Computed properties of La6Pt4CuAuIn6 (P-62m)

This crystal was derived from La3Pt2CuIn3 (P-62m) by replacing 50% of the Cu by Au in an ordered pattern.

How was it computed?
Structure relaxed by r2SCAN in our DFT code. Relaxed separately: the hybrid HSE06 (our DFT code) and PBEsol (our DFT code).

Computing times, on virtual CPUs of a shared AMD EPYC server
Method | k-points | One run
r2SCAN (our DFT code) | 5×5×4 | 2.1 min on 2 CPUs
r2SCAN (VASP) | 5×5×4 | not given
PBEsol (our DFT code) | 5×5×4 | 1.7 min on 1 CPU
r2SCAN+rVV10+SOC (our DFT code) | 5×5×4 | 3.6 min on 16 CPUs
v2-sregTM (VASP) | 5×5×4 | not given
HSE06 (our DFT code) | 5×5×4 | 2.2 min on 12 CPUs
HSE12s (our DFT code) | 5×5×4 | 94 s on 12 CPUs
One run is the wall time to compute the 18-atom cell from scratch, at fixed geometry with those k-points, plus any analysis of its bands, orbitals and charges, which differs between methods.

HSE06 tends to make a metal's bands too wide and its moments too large, so a GGA is often nearer to measurement. The density of states is a broadened average over interpolated bands, and can be 20% or more from the value at the Fermi level itself. The k-mesh alone can make changes of about 3% in the density of states, so its trend here is hardly resolved.

Where are the atoms?
{"space_group": "P-62m (No. 189)", "abc_angstrom": [7.747, 7.747, 8.343], "angles": [90, 90, 120], "sites": [["Au", "1a", 0, 0, 0], ["Cu", "1b", 0, 0, 0.5], ["In", "6i", 0, 0.2446, 0.2575], ["La", "3f", 0, 0.5793, 0], ["La", "3g", 0, 0.5826, 0.5], ["Pt", "4h", 0.3333, 0.6667, 0.2494]]}

What is known of its stability?
At 0 K, PBEsol finds no imaginary vibration at the zone centre.

What does the calculation predict?
Formation energy (eV/atom): r2SCAN gives −0.973, HSE06 gives −0.988, PBEsol gives −0.862
Volume per atom (Å³): r2SCAN gives 24.09, HSE06 gives 24.09, PBEsol gives 23.26
Bulk modulus (GPa): PBEsol gives 91
Density of states within 0.4 eV of E_F (states/eV per atom): r2SCAN gives 0.56, HSE06 gives 0.50, PBEsol gives 0.59
Shear modulus (GPa): PBEsol gives 36
Debye temperature from elasticity (K): PBEsol gives 219

It has no band gap in r2SCAN. It has none in HSE06 or HSE12s either.